Relaxed structures: Hf2TaSnS8

In Hf2TaSnS8, one Hf atom in 8 (site 2 of 2) was replaced by Ti, Sb or La. All runs used one cell of 48 atoms, in which the atoms and the lattice relaxed.

Hf2TaSnS8 (P3m1), relaxed in r2SCAN+D3(BJ):
{"group": "P3m1", "cell": {"a": 3.572, "c": 23.591}, "sites": [["Hf", "1a", 0, 0, 0.2489], ["Hf", "1a", 0, 0, 0.9981], ["S", "1b", "1/3", "2/3", 0.06], ["S", "1b", "1/3", "2/3", 0.3108], ["S", "1b", "1/3", "2/3", 0.5657], ["S", "1b", "1/3", "2/3", 0.8111], ["S", "1c", "2/3", "1/3", 0.1869], ["S", "1c", "2/3", "1/3", 0.4392], ["S", "1c", "2/3", "1/3", 0.6902], ["S", "1c", "2/3", "1/3", 0.9361], ["Sn", "1a", 0, 0, 0.5024], ["Ta", "1a", 0, 0, 0.7506]]}

Hf2TaSnS8 (P3m1), relaxed in HSE06+D3(BJ):
{"group": "P3m1", "cell": {"a": 3.532, "c": 22.773}, "sites": [["Hf", "1a", 0, 0, 0.2492], ["Hf", "1a", 0, 0, 0.9979], ["S", "1b", "1/3", "2/3", 0.0625], ["S", "1b", "1/3", "2/3", 0.3138], ["S", "1b", "1/3", "2/3", 0.5679], ["S", "1b", "1/3", "2/3", 0.8132], ["S", "1c", "2/3", "1/3", 0.1845], ["S", "1c", "2/3", "1/3", 0.4375], ["S", "1c", "2/3", "1/3", 0.6873], ["S", "1c", "2/3", "1/3", 0.9332], ["Sn", "1a", 0, 0, 0.5027], ["Ta", "1a", 0, 0, 0.7502]]}

Ti substituting for Hf (site 2 of 2) in Hf2TaSnS8 (P3m1), 1 in 8, relaxed in r2SCAN+D3(BJ):
{"group": "P3m1", "cell": {"a": 7.118, "c": 23.535}, "sites": [["Hf", "1a", 0, 0, 0.9989], ["Hf", "3d", 0, 0.5, 0.9991], ["Hf", "3d", 0.5, 0, 0.2488], ["S", "1b", "1/3", "2/3", 0.1866], ["S", "1b", "1/3", "2/3", 0.4377], ["S", "1b", "1/3", "2/3", 0.69], ["S", "1b", "1/3", "2/3", 0.9366], ["S", "1c", "2/3", "1/3", 0.0614], ["S", "1c", "2/3", "1/3", 0.3111], ["S", "1c", "2/3", "1/3", 0.565], ["S", "1c", "2/3", "1/3", 0.8116], ["S", "3d", 0.1616, 0.3231, 0.3095], ["S", "3d", 0.1666, 0.3331, 0.0612], ["S", "3d", 0.1667, 0.3333, 0.565], ["S", "3d", 0.1667, 0.3333, 0.8117], ["S", "3d", 0.3232, 0.1616, 0.1882], ["S", "3d", 0.3333, 0.1667, 0.69], ["S", "3d", 0.3334, 0.1667, 0.4378], ["S", "3d", 0.3336, 0.1668, 0.9366], ["Sn", "1a", 0, 0, 0.5013], ["Sn", "3d", 0, 0.5, 0.5013], ["Ta", "1a", 0, 0, 0.7508], ["Ta", "3d", 0, 0.5, 0.7508], ["Ti", "1a", 0, 0, 0.2489]]}

Ti substituting for Hf (site 2 of 2) in Hf2TaSnS8 (P3m1), 1 in 8, relaxed in rVV10:
{"group": "P3m1", "cell": {"a": 7.218, "c": 23.443}, "sites": [["Hf", "1a", 0, 0, 0.999], ["Hf", "3d", 0, 0.5, 0.9992], ["Hf", "3d", 0.5001, 0.0002, 0.249], ["S", "1b", "1/3", "2/3", 0.1859], ["S", "1b", "1/3", "2/3", 0.4358], ["S", "1b", "1/3", "2/3", 0.6888], ["S", "1b", "1/3", "2/3", 0.9359], ["S", "1c", "2/3", "1/3", 0.0624], ["S", "1c", "2/3", "1/3", 0.3121], ["S", "1c", "2/3", "1/3", 0.5668], ["S", "1c", "2/3", "1/3", 0.8124], ["S", "3d", 0.1616, 0.3233, 0.3105], ["S", "3d", 0.1665, 0.333, 0.0621], ["S", "3d", 0.1667, 0.3333, 0.8124], ["S", "3d", 0.1668, 0.3335, 0.5668], ["S", "3d", 0.3231, 0.1615, 0.1876], ["S", "3d", 0.3332, 0.1666, 0.436], ["S", "3d", 0.3333, 0.1667, 0.6888], ["S", "3d", 0.3336, 0.1668, 0.9358], ["Sn", "1a", 0, 0, 0.5013], ["Sn", "3d", 0.5, 0, 0.5012], ["Ta", "1a", 0, 0, 0.7506], ["Ta", "3d", 0, 0.5, 0.7506], ["Ti", "1a", 0, 0, 0.2493]]}

Ti substituting for Hf (site 2 of 2) in Hf2TaSnS8 (P3m1), 1 in 8, relaxed in HSE06+D3(BJ):
{"group": "P3m1", "cell": {"a": 7.034, "c": 22.736}, "sites": [["Hf", "1a", 0, 0, 0.9986], ["Hf", "3d", 0.5, 0, 0.9989], ["Hf", "3d", 0.5, 0, 0.2491], ["S", "1b", "1/3", "2/3", 0.1842], ["S", "1b", "1/3", "2/3", 0.436], ["S", "1b", "1/3", "2/3", 0.6871], ["S", "1b", "1/3", "2/3", 0.9337], ["S", "1c", "2/3", "1/3", 0.064], ["S", "1c", "2/3", "1/3", 0.314], ["S", "1c", "2/3", "1/3", 0.5672], ["S", "1c", "2/3", "1/3", 0.8138], ["S", "3d", 0.1607, 0.3214, 0.3122], ["S", "3d", 0.1665, 0.333, 0.0636], ["S", "3d", 0.1667, 0.3333, 0.8139], ["S", "3d", 0.1668, 0.3336, 0.5673], ["S", "3d", 0.3215, 0.1607, 0.1861], ["S", "3d", 0.3331, 0.1666, 0.4362], ["S", "3d", 0.3333, 0.1667, 0.6871], ["S", "3d", 0.3337, 0.1669, 0.9336], ["Sn", "1a", 0, 0, 0.5018], ["Sn", "3d", 0, 0.5, 0.5016], ["Ta", "1a", 0, 0, 0.7505], ["Ta", "3d", 0, 0.5, 0.7505], ["Ti", "1a", 0, 0, 0.2491]]}

Sb substituting for Hf (site 2 of 2) in Hf2TaSnS8 (P3m1), 1 in 8, relaxed in r2SCAN+D3(BJ):
{"group": "P3m1", "cell": {"a": 7.169, "c": 23.568}, "sites": [["Hf", "1a", 0, 0, 0.9977], ["Hf", "3d", 0.0001, 0.5, 0.249], ["Hf", "3d", 0.0001, 0.5001, 0.9977], ["S", "1b", "1/3", "2/3", 0.1869], ["S", "1b", "1/3", "2/3", 0.4396], ["S", "1b", "1/3", "2/3", 0.6906], ["S", "1b", "1/3", "2/3", 0.9357], ["S", "1c", "2/3", "1/3", 0.0594], ["S", "1c", "2/3", "1/3", 0.311], ["S", "1c", "2/3", "1/3", 0.566], ["S", "1c", "2/3", "1/3", 0.811], ["S", "3d", 0.1667, 0.3333, 0.5659], ["S", "3d", 0.1667, 0.3333, 0.811], ["S", "3d", 0.1667, 0.3334, 0.0593], ["S", "3d", 0.1696, 0.3393, 0.3114], ["S", "3d", 0.3333, 0.1667, 0.6906], ["S", "3d", 0.3334, 0.1667, 0.9358], ["S", "3d", 0.3335, 0.1668, 0.4397], ["S", "3d", 0.34, 0.17, 0.1863], ["Sb", "1a", 0, 0, 0.2486], ["Sn", "1a", 0, 0, 0.5026], ["Sn", "3d", 0.5001, 0.0002, 0.5027], ["Ta", "1a", 0, 0, 0.7508], ["Ta", "3d", 0.5, 0, 0.7508]]}

Sb substituting for Hf (site 2 of 2) in Hf2TaSnS8 (P3m1), 1 in 8, relaxed in rVV10:
{"group": "P3m1", "cell": {"a": 7.277, "c": 23.439}, "sites": [["Hf", "1a", 0, 0, 0.9979], ["Hf", "3d", 0.0001, 0.5001, 0.2492], ["Hf", "3d", 0.0002, 0.5001, 0.9979], ["S", "1b", "1/3", "2/3", 0.1861], ["S", "1b", "1/3", "2/3", 0.4377], ["S", "1b", "1/3", "2/3", 0.6893], ["S", "1b", "1/3", "2/3", 0.9349], ["S", "1c", "2/3", "1/3", 0.0603], ["S", "1c", "2/3", "1/3", 0.3123], ["S", "1c", "2/3", "1/3", 0.5678], ["S", "1c", "2/3", "1/3", 0.8118], ["S", "3d", 0.1666, 0.3333, 0.5677], ["S", "3d", 0.1667, 0.3334, 0.8118], ["S", "3d", 0.1667, 0.3334, 0.0602], ["S", "3d", 0.1714, 0.3428, 0.313], ["S", "3d", 0.3333, 0.1667, 0.6893], ["S", "3d", 0.3334, 0.1667, 0.935], ["S", "3d", 0.3336, 0.1668, 0.4377], ["S", "3d", 0.3437, 0.1718, 0.1852], ["Sb", "1a", 0, 0, 0.2488], ["Sn", "1a", 0, 0, 0.5023], ["Sn", "3d", 0.5001, 0.0002, 0.5025], ["Ta", "1a", 0, 0, 0.7506], ["Ta", "3d", 0.5, 0, 0.7506]]}

Sb substituting for Hf (site 2 of 2) in Hf2TaSnS8 (P3m1), 1 in 8, relaxed in HSE06+D3(BJ):
{"group": "P3m1", "cell": {"a": 7.085, "c": 22.763}, "sites": [["Hf", "1a", 0, 0, 0.9976], ["Hf", "3d", 0.0001, 0.5001, 0.2493], ["Hf", "3d", 0.0001, 0.5001, 0.9976], ["S", "1b", "1/3", "2/3", 0.1845], ["S", "1b", "1/3", "2/3", 0.4379], ["S", "1b", "1/3", "2/3", 0.6876], ["S", "1b", "1/3", "2/3", 0.933], ["S", "1c", "2/3", "1/3", 0.0621], ["S", "1c", "2/3", "1/3", 0.314], ["S", "1c", "2/3", "1/3", 0.5682], ["S", "1c", "2/3", "1/3", 0.8132], ["S", "3d", 0.1667, 0.3333, 0.0618], ["S", "3d", 0.1667, 0.3334, 0.8132], ["S", "3d", 0.1667, 0.3334, 0.568], ["S", "3d", 0.1689, 0.3378, 0.3141], ["S", "3d", 0.3333, 0.1667, 0.6876], ["S", "3d", 0.3335, 0.1668, 0.933], ["S", "3d", 0.3335, 0.1668, 0.438], ["S", "3d", 0.339, 0.1695, 0.1841], ["Sb", "1a", 0, 0, 0.2487], ["Sn", "1a", 0, 0, 0.5028], ["Sn", "3d", 0.5001, 0.0002, 0.5029], ["Ta", "1a", 0, 0, 0.7504], ["Ta", "3d", 0.5, 0, 0.7504]]}

La substituting for Hf (site 2 of 2) in Hf2TaSnS8 (P3m1), 1 in 8, relaxed in r2SCAN+D3(BJ):
{"group": "P3m1", "cell": {"a": 7.222, "c": 23.451}, "sites": [["Hf", "1a", 0, 0, 0.9974], ["Hf", "3d", 0.0001, 0.5, 0.2495], ["Hf", "3d", 0.5, 0, 0.9971], ["La", "1a", 0, 0, 0.249], ["S", "1b", "1/3", "2/3", 0.1868], ["S", "1b", "1/3", "2/3", 0.4405], ["S", "1b", "1/3", "2/3", 0.6907], ["S", "1b", "1/3", "2/3", 0.9349], ["S", "1c", "2/3", "1/3", 0.0577], ["S", "1c", "2/3", "1/3", 0.3122], ["S", "1c", "2/3", "1/3", 0.5665], ["S", "1c", "2/3", "1/3", 0.8106], ["S", "3d", 0.1665, 0.3331, 0.5665], ["S", "3d", 0.1667, 0.3333, 0.8105], ["S", "3d", 0.1668, 0.3337, 0.0582], ["S", "3d", 0.1817, 0.3633, 0.3147], ["S", "3d", 0.3329, 0.1664, 0.935], ["S", "3d", 0.3333, "1/6", 0.6907], ["S", "3d", 0.3334, 0.1667, 0.4403], ["S", "3d", 0.3645, 0.1822, 0.1841], ["Sn", "1a", 0, 0, 0.5029], ["Sn", "3d", 0.0001, 0.5, 0.5029], ["Ta", "1a", 0, 0, 0.7506], ["Ta", "3d", 0.5, 0, 0.7506]]}

La substituting for Hf (site 2 of 2) in Hf2TaSnS8 (P3m1), 1 in 8, relaxed in rVV10:
{"group": "P3m1", "cell": {"a": 7.326, "c": 23.339}, "sites": [["Hf", "1a", 0, 0, 0.9977], ["Hf", "3d", 0.0001, 0.5, 0.2497], ["Hf", "3d", 0.5, 0, 0.9973], ["La", "1a", 0, 0, 0.2493], ["S", "1b", "1/3", "2/3", 0.1861], ["S", "1b", "1/3", "2/3", 0.4384], ["S", "1b", "1/3", "2/3", 0.6895], ["S", "1b", "1/3", "2/3", 0.9342], ["S", "1c", "2/3", "1/3", 0.0587], ["S", "1c", "2/3", "1/3", 0.3133], ["S", "1c", "2/3", "1/3", 0.5681], ["S", "1c", "2/3", "1/3", 0.8114], ["S", "3d", 0.1665, 0.3329, 0.5681], ["S", "3d", 0.1667, 0.3333, 0.8114], ["S", "3d", 0.1669, 0.3337, 0.0593], ["S", "3d", 0.1815, 0.363, 0.3158], ["S", "3d", 0.3328, 0.1664, 0.9343], ["S", "3d", 0.3333, 0.1667, 0.6895], ["S", "3d", 0.3335, 0.1668, 0.4381], ["S", "3d", 0.3639, 0.182, 0.1835], ["Sn", "1a", 0, 0, 0.5025], ["Sn", "3d", 0.0001, 0.5, 0.5027], ["Ta", "1a", 0, 0, 0.7505], ["Ta", "3d", 0.5, 0.0001, 0.7504]]}

La substituting for Hf (site 2 of 2) in Hf2TaSnS8 (P3m1), 1 in 8, relaxed in HSE06+D3(BJ):
{"group": "P3m1", "cell": {"a": 7.137, "c": 22.631}, "sites": [["Hf", "1a", 0, 0, 0.9976], ["Hf", "3d", 0.0001, 0.5001, 0.25], ["Hf", "3d", 0.5, 0, 0.9971], ["La", "1a", 0, 0, 0.2489], ["S", "1b", "1/3", "2/3", 0.1845], ["S", "1b", "1/3", "2/3", 0.4387], ["S", "1b", "1/3", "2/3", 0.6876], ["S", "1b", "1/3", "2/3", 0.932], ["S", "1c", "2/3", "1/3", 0.0603], ["S", "1c", "2/3", "1/3", 0.3154], ["S", "1c", "2/3", "1/3", 0.5684], ["S", "1c", "2/3", "1/3", 0.8129], ["S", "3d", 0.1664, 0.3328, 0.5685], ["S", "3d", 0.1667, 0.3333, 0.8129], ["S", "3d", 0.1669, 0.3338, 0.061], ["S", "3d", 0.181, 0.362, 0.3179], ["S", "3d", 0.3327, 0.1663, 0.9322], ["S", "3d", 0.3333, 0.1667, 0.6876], ["S", "3d", 0.3335, 0.1668, 0.4384], ["S", "3d", 0.3646, 0.1823, 0.1817], ["Sn", "1a", 0, 0, 0.5026], ["Sn", "3d", 0.0001, 0.5001, 0.5028], ["Ta", "1a", 0, 0, 0.7503], ["Ta", "3d", 0.5, 0, 0.7503]]}
